Relaxed structures: TaNSe

A uniaxial stress strained TaNSe along [010]. Positive strain is tensile. The atoms and the rest of the lattice relaxed, so that the only stress is the imposed one.

TaNSe (P21/c), -1.6% uniaxial strain along [010], relaxed in r2SCAN (VASP):
{"group": "P2_1/c", "cell": {"a": 5.642, "b": 5.64, "c": 5.565, "beta": 98.81}, "sites": [["N", "4e", 0.4481, 0.7372, 0.9964], ["Se", "4e", 0.1011, 0.1148, 0.7881], ["Ta", "4e", 0.3626, 0.0159, 0.2237]]}

TaNSe (P21/c), -1.6% uniaxial strain along [010], relaxed in PBEsol (VASP):
{"group": "P2_1/c", "cell": {"a": 5.444, "b": 5.668, "c": 5.614, "beta": 98.02}, "sites": [["N", "4e", 0.4356, 0.7328, 0.9967], ["Se", "4e", 0.1048, 0.1242, 0.7991], ["Ta", "4e", 0.3743, 0.0124, 0.2258]]}

TaNSe (P21/c), -0.8% uniaxial strain along [010], relaxed in r2SCAN (VASP):
{"group": "P2_1/c", "cell": {"a": 5.595, "b": 5.686, "c": 5.574, "beta": 98.72}, "sites": [["N", "4e", 0.4459, 0.736, 0.9969], ["Se", "4e", 0.1026, 0.1161, 0.7894], ["Ta", "4e", 0.364, 0.0145, 0.2246]]}

TaNSe (P21/c), -0.8% uniaxial strain along [010], relaxed in PBEsol (VASP):
{"group": "P2_1/c", "cell": {"a": 5.391, "b": 5.714, "c": 5.628, "beta": 97.69}, "sites": [["N", "4e", 0.4316, 0.7311, 0.9976], ["Se", "4e", 0.1075, 0.1265, 0.8019], ["Ta", "4e", 0.3767, 0.0102, 0.2275]]}

TaNSe (P21/c), +0.8% uniaxial strain along [010], relaxed in r2SCAN (VASP):
{"group": "P2_1/c", "cell": {"a": 5.489, "b": 5.778, "c": 5.605, "beta": 98.38}, "sites": [["N", "4e", 0.439, 0.7326, 0.9982], ["Se", "4e", 0.107, 0.1205, 0.7942], ["Ta", "4e", 0.3684, 0.0107, 0.2273]]}

TaNSe (P21/c), +0.8% uniaxial strain along [010], relaxed in PBEsol (VASP):
{"group": "P2_1/c", "cell": {"a": 5.29, "b": 5.806, "c": 5.662, "beta": 96.9}, "sites": [["N", "4e", 0.4217, 0.7267, 0.0001], ["Se", "4e", 0.1138, 0.1321, 0.8093], ["Ta", "4e", 0.3819, 0.0049, 0.2317]]}

TaNSe (P21/c), +1.6% uniaxial strain along [010], relaxed in r2SCAN (VASP):
{"group": "P2_1/c", "cell": {"a": 5.426, "b": 5.824, "c": 5.635, "beta": 98.05}, "sites": [["N", "4e", 0.4327, 0.7297, 0.9995], ["Se", "4e", 0.1111, 0.124, 0.7986], ["Ta", "4e", 0.3718, 0.0075, 0.2296]]}

TaNSe (P21/c), +1.6% uniaxial strain along [010], relaxed in PBEsol (VASP):
{"group": "P2_1/c", "cell": {"a": 5.25, "b": 5.852, "c": 5.675, "beta": 96.56}, "sites": [["N", "4e", 0.4169, 0.7244, 0.0016], ["Se", "4e", 0.1167, 0.1344, 0.8124], ["Ta", "4e", 0.3838, 0.0022, 0.2338]]}

TaNSe (P21/c), +1.6% uniaxial strain along [010], other dimensions held, relaxed in r2SCAN (VASP):
{"group": "P2_1/c", "cell": {"a": 5.545, "b": 5.824, "c": 5.588, "beta": 98.57}, "sites": [["N", "4e", 0.4417, 0.7333, 0.9983], ["Se", "4e", 0.1063, 0.1198, 0.7927], ["Ta", "4e", 0.367, 0.0107, 0.2275]]}

TaNSe (P21/c), +1.6% uniaxial strain along [010], other dimensions held, relaxed in PBEsol (VASP):
{"group": "P2_1/c", "cell": {"a": 5.338, "b": 5.852, "c": 5.645, "beta": 97.31}, "sites": [["N", "4e", 0.4238, 0.7269, 0.0003], ["Se", "4e", 0.1142, 0.1307, 0.8066], ["Ta", "4e", 0.381, 0.0047, 0.2317]]}
